Relaxed structures: TlCr5S8

One point defect at a time was put into TlCr5S8: S vacancy (site 1 of 4); S vacancy (site 2 of 4); Cr vacancy (site 3 of 3). The perfect cell has 28 atoms. Its lattice was held, and the atoms relaxed.

A neutral S vacancy (site 1 of 4) in TlCr5S8 (C2/m), 28-atom cell, spin-polarized, not the ground state, relaxed in r2SCAN:
27
Lattice="0 6.9685 0 2.3069 0 -8.4145 -8.9996 -1.7421 0.0196" pbc="T T T"
Tl 1.876 0.053 -8.41
Tl -6.249 1.78 -8.385
S -0.814 1.738 -8.297
S -0.761 5.23 -8.237
Cr -1.772 0.006 -7.014
Cr -1.772 3.482 -7.016
S -5.952 -0.02 -5.619
S -5.951 3.495 -5.627
S -2.786 1.741 -5.493
S 0.096 3.471 -5.479
S -2.745 5.222 -5.516
S 0.11 0.001 -5.446
Cr -4.961 1.739 -4.415
Cr -4.899 5.22 -4.446
Cr 1.121 5.203 -4.269
Cr 1.128 1.749 -4.243
Cr -1.761 -0.005 -3.968
Cr -1.74 3.483 -3.963
S -3.95 -0.039 -2.88
S -6.823 1.741 -2.931
S -3.943 3.513 -2.88
S -0.745 1.718 -2.732
S -0.726 5.246 -2.737
Cr -4.939 1.737 -1.397
Cr -4.808 5.219 -1.34
S -5.909 3.508 -0.164
S -5.895 -0.028 -0.141

A neutral S vacancy (site 1 of 4) in TlCr5S8 (C2/m), 28-atom cell, spin-polarized, not the ground state, relaxed in PBEsol (doubtful: it relaxed to a cell whose proportions differ from the given one's by over 8%):
27
Lattice="0 6.8616 -0.0001 2.2336 0.0001 -8.2042 -8.8453 -1.7154 -0.0169" pbc="T T T"
S -0.832 1.708 -8.11
S -0.834 5.147 -8.082
Cr -1.783 0.002 -6.84
Cr -1.749 3.423 -6.83
S -5.842 -0.014 -5.536
S -5.844 3.443 -5.54
S -2.753 1.72 -5.369
S -2.748 5.137 -5.373
S 0.105 0.001 -5.347
S 0.104 3.427 -5.309
Cr -4.871 5.142 -4.358
Cr -4.889 1.717 -4.332
Cr -7.71 -0.035 -4.159
Cr -7.711 3.463 -4.162
Cr -1.748 -0.007 -3.878
Cr -1.731 3.437 -3.851
S -6.728 1.715 -2.877
S -3.9 -0.041 -2.828
S -3.896 3.466 -2.823
S -0.729 1.689 -2.667
S -0.717 5.172 -2.661
Cr -4.872 1.712 -1.392
Cr -4.805 5.143 -1.373
S -5.819 -0.018 -0.142
S -5.799 3.442 -0.133
Tl -0.43 0.03 -0.037
Tl -8.398 1.735 -0.021

A neutral S vacancy (site 2 of 4) in TlCr5S8 (C2/m), 28-atom cell, spin-polarized, not the ground state, relaxed in r2SCAN:
27
Lattice="0 6.9685 0 2.3069 0 -8.4145 -8.9996 -1.7421 0.0196" pbc="T T T"
Tl -6.22 1.691 -8.286
S -0.8 5.241 -8.261
Cr -1.665 0.095 -7.088
Cr -1.633 3.403 -7.09
S -5.96 0 -5.67
S -5.964 3.492 -5.666
S -2.769 1.75 -5.516
S 0.046 0.006 -5.423
S 0.045 3.495 -5.413
Cr -4.97 1.751 -4.454
Cr -5.033 5.228 -4.385
Cr -7.84 -0.006 -4.166
Cr 1.125 5.247 -4.196
Cr -1.766 0.111 -3.922
Cr -1.772 3.392 -3.918
S -3.946 -0.016 -2.937
S -6.807 1.756 -2.949
S -3.949 3.511 -2.934
S -6.948 5.226 -2.795
S -0.864 5.232 -2.804
S -0.73 1.755 -2.677
Cr -4.921 1.747 -1.409
Cr -4.94 5.232 -1.385
S -5.849 0.018 -0.081
S -5.834 3.477 -0.074
Tl -0.271 6.858 -0.099
S -3.011 1.737 -0.008

A neutral S vacancy (site 2 of 4) in TlCr5S8 (C2/m), 28-atom cell, spin-polarized, not the ground state, relaxed in PBEsol (doubtful: it relaxed to a cell whose proportions differ from the given one's by over 8%):
27
Lattice="0 6.8616 -0.0001 2.2336 0.0001 -8.2042 -8.8453 -1.7154 -0.0169" pbc="T T T"
Tl -6.122 1.581 -8.144
S -0.925 5.169 -7.934
Cr -1.688 0.231 -6.886
Cr -1.66 3.239 -6.883
S -5.839 3.453 -5.559
S -5.839 -0.002 -5.548
S 0.072 0.05 -5.35
S -2.751 1.738 -5.398
S 0.074 3.415 -5.334
Cr -4.899 1.73 -4.337
Cr -4.918 5.153 -4.302
Cr -7.727 0.006 -4.078
Cr 1.078 5.172 -4.112
Cr -1.724 0.199 -3.876
Cr -1.725 3.27 -3.869
S -3.858 -0.011 -2.88
S -6.731 1.749 -2.875
S -3.855 3.475 -2.873
S -6.718 5.142 -2.867
S -0.909 5.169 -2.828
S -0.723 1.731 -2.573
Cr -4.859 1.738 -1.418
Cr -4.868 5.153 -1.322
S -5.766 0.041 -0.087
S -2.954 1.734 -0.055
S -5.759 3.418 -0.071
Tl -0.467 6.59 -0.043

A neutral Cr vacancy (site 3 of 3) in TlCr5S8 (C2/m), 28-atom cell, spin-polarized, not the ground state, relaxed in r2SCAN:
27
Lattice="0 6.9685 0 2.3069 0 -8.4145 -8.9996 -1.7421 0.0196" pbc="T T T"
Tl 1.935 3.504 -8.362
S -0.812 1.751 -8.317
S -0.7 5.213 -8.131
Cr -1.766 -0.038 -7.087
Cr -1.796 3.524 -7.091
S -5.91 -0.017 -5.638
S -2.753 1.737 -5.575
S -5.925 3.513 -5.63
S 0.077 -0.001 -5.456
S 0.093 3.48 -5.458
S -2.811 5.227 -5.516
Cr -4.891 1.747 -4.447
Cr -4.982 5.233 -4.277
Cr 1.155 1.707 -4.215
Cr 1.131 5.249 -4.208
Cr -1.789 0.011 -3.971
Cr -1.775 3.463 -3.993
S -3.946 0.06 -2.954
S -6.797 1.739 -2.971
S -3.936 3.431 -2.956
S -6.87 5.217 -2.91
S -0.789 1.742 -2.756
S -0.825 5.217 -2.76
Cr -4.956 1.749 -1.38
S -5.859 0.1 -0.044
S -5.89 3.371 -0.034
Tl -8.358 5.241 -0.03

A neutral Cr vacancy (site 3 of 3) in TlCr5S8 (C2/m), 28-atom cell, spin-polarized, not the ground state, relaxed in PBEsol (doubtful: it relaxed to a cell whose proportions differ from the given one's by over 8%):
27
Lattice="0 6.8616 -0.0001 2.2336 0.0001 -8.2042 -8.8453 -1.7154 -0.0169" pbc="T T T"
S -0.843 1.723 -8.157
Tl 1.891 3.496 -8.066
S -0.69 5.13 -7.989
Cr -1.759 -0.061 -6.961
Cr -1.79 3.488 -6.956
S -5.836 -0.017 -5.505
S -2.722 1.705 -5.453
S -5.84 3.446 -5.51
S 0.073 0.001 -5.375
S 0.085 3.414 -5.362
S -2.777 5.146 -5.401
Cr -4.815 1.713 -4.335
Cr -4.9 5.148 -4.185
Cr 1.076 1.667 -4.108
Cr 1.065 5.176 -4.108
Cr -1.747 0.018 -3.879
Cr -1.756 3.396 -3.905
S -3.876 0.04 -2.894
S -6.731 1.712 -2.915
S -3.877 3.392 -2.886
S -6.783 5.134 -2.855
S -0.807 1.717 -2.653
S -0.831 5.131 -2.683
Cr -4.915 1.726 -1.386
S -5.765 0.082 -0.074
S -5.796 3.34 -0.061
Tl -8.181 5.184 -0.047
